Relaxed structures: SrEu

In SrEu, every Eu atom was replaced by Ca, Y or La. Each began in the structure of SrEu, and the atoms and the lattice relaxed within its symmetry.

SrCa (P4/mmm), relaxed in PBEsol (doubtful):
{"group": "P4/mmm", "cell": {"a": 4.005, "c": 5.746}, "sites": [["Ca", "1d", 0.5, 0.5, 0.5], ["Sr", "1a", 0, 0, 0]]}

SrY (Cmmm), unstable to distortion according to a learned potential, relaxed in PBEsol:
{"group": "Cmmm", "cell": {"a": 4.075, "b": 6.017, "c": 6.223}, "sites": [["Sr", "2a", 0, 0, 0], ["Y", "2c", 0, 0.5, 0.5]]}

SrLa (Cmmm), held on the lattice of SrEu, relaxed in PBEsol:
{"group": "Cmmm", "cell": {"a": 4.434, "b": 6.359, "c": 6.377}, "sites": [["La", "2c", 0, 0.5, 0.5], ["Sr", "2a", 0, 0, 0]]}
